Relaxed structures: PtPdNi2Ge4

Shear strain was applied to PtPdNi2Ge4 between [100] and [010]. The strain is the decrease of the right angle between them, in hundredths of a radian. Indices refer to the conventional cell of the ordered crystal (Pm). Only the atoms relaxed in the strained cells.

PtPdNi2Ge4 (Pm), relaxed in LDA (VASP):
{"group": "Pm", "cell": {"a": 5.439, "b": 3.524, "c": 5.964, "beta": 90.19}, "sites": [["Ge", "1a", 0.1706, 0, 0.4093], ["Ge", "1a", 0.7108, 0, 0.0837], ["Ge", "1b", 0.2907, 0.5, 0.9186], ["Ge", "1b", 0.8294, 0.5, 0.5883], ["Ni", "1a", 0.0067, 0, 0.8074], ["Ni", "1b", 0.9927, 0.5, 0.1925], ["Pd", "1b", 0.4971, 0.5, 0.3052], ["Pt", "1a", 0.502, 0, 0.695]]}

PtPdNi2Ge4 (Pm), +1.5% shear strain between [100] and [010], relaxed in LDA (VASP):
8
Lattice="5.4389 0.0408 0.0002 0.0264 3.5246 0 -0.0196 -0.0001 5.9643" pbc="T T T"
Ge 3.89 3.552 0.499
Ni 5.409 1.799 1.148
Pd 2.711 1.782 1.821
Ge 0.946 3.528 2.442
Ge 4.513 1.799 3.509
Pt 2.743 3.544 4.145
Ni 0.021 0.005 4.816
Ge 1.576 1.777 5.479

PtPdNi2Ge4 (Pm), +3% shear strain between [100] and [010], relaxed in LDA (VASP):
8
Lattice="5.4389 0.0816 0.0002 0.0528 3.5246 0 -0.0196 -0.0003 5.9643" pbc="T T T"
Ge 3.916 3.579 0.498
Ni 5.422 1.836 1.148
Pd 2.725 1.802 1.821
Ge 0.971 3.531 2.442
Ge 4.528 1.836 3.508
Pt 2.768 3.564 4.145
Ni 0.02 0.009 4.816
Ge 1.59 1.792 5.48

PtPdNi2Ge4 (Pm), +4.5% shear strain between [100] and [010], relaxed in LDA (VASP):
8
Lattice="5.4389 0.1224 0.0002 0.0793 3.5246 0 -0.0196 -0.0004 5.9643" pbc="T T T"
Ge 3.941 3.606 0.496
Ni 5.436 1.873 1.147
Pd 2.74 1.821 1.822
Ge 0.995 3.534 2.444
Ge 4.543 1.873 3.506
Pt 2.793 3.583 4.144
Ni 0.02 0.014 4.817
Ge 1.605 1.806 5.482
